Computed properties of Mo2Pt2S5Te3 (P3m1)

Mo2Pt2S5Te3 was modelled from Mo2Re2S5Te3 (P3m1; itself made from MoS2 by substitution) by replacing Re by Pt.

How was it computed?
Structure relaxed by r2SCAN+D3(BJ) in our DFT code. Also run on that structure: LDA (VASP). Relaxed separately: the hybrid HSE06+D3(BJ) (our DFT code) and rVV10 (our DFT code).

Computing times, on virtual CPUs of a shared AMD EPYC server
Method | k-points | One run
r2SCAN+D3(BJ) (our DFT code) | 11×11×1 | 75 s on 1 CPU
r2SCAN+D3(BJ) (VASP) | 11×11×1 | not given
rVV10 (our DFT code) | 11×11×1 | 52 s on 1 CPU
LDA (VASP) | 11×11×1 | not given
r2SCAN (our DFT code) | 11×11×1 | 51 s on 1 CPU
mBEEF (VASP) | 11×11×1 | not given
HSE06+D3(BJ) (our DFT code) | 10×10×1 | 1.8 min on 4 CPUs
One run is the wall time to compute the 12-atom cell from scratch, at fixed geometry with those k-points, plus any analysis of its bands, orbitals and charges, which differs between methods.

A machine-learned potential finds that this structure, once disturbed, distorts and gains at least 60 meV per atom. The formation energy's elemental references include the S8 molecule. HSE06+D3(BJ) (our DFT code): In tests on layered crystals, this functional made a layer's own lattice about 1% too small, and put the layers about 3% too close. HSE06+D3(BJ) tends to make a metal's bands too wide and its moments too large, so a GGA is often nearer to measurement. The density of states is a broadened average over interpolated bands, and can be 20% or more from the value at the Fermi level itself.

Where are the atoms?
The crystal is trigonal, P3m1 (No. 156), with a = 3.404 Å, c = 24.887 Å. Its sites are S 1b (1/3, 2/3, 0.3089), 1a (0, 0, 0.1946), 1b (1/3, 2/3, 0.4234), 1a (0, 0, 0.6859), 1b (1/3, 2/3, 0.9441); Mo 1b (1/3, 2/3, 0.1370), 1b (1/3, 2/3, 0.6279); Te 1a (0, 0, 0.0616), 1b (1/3, 2/3, 0.8118), 1a (0, 0, 0.5524); Pt 1a (0, 0, 0.3629), 1a (0, 0, 0.8896).

What does the calculation predict?
Method | Formation energy (eV/atom) | Volume per atom (Å³) | Density of states within 0.4 eV of E_F (states/eV per atom)
r2SCAN+D3(BJ) | −0.251 | 20.81 | 0.42
HSE06+D3(BJ) | −0.253 | 19.19 | 0.30
rVV10 | −0.204 | 21.81 | 0.50
LDA | n/a | n/a | 0.46

It has no band gap in r2SCAN+D3(BJ), and the states at the Fermi level are mainly S p and Pt d. It has none in HSE06+D3(BJ) either.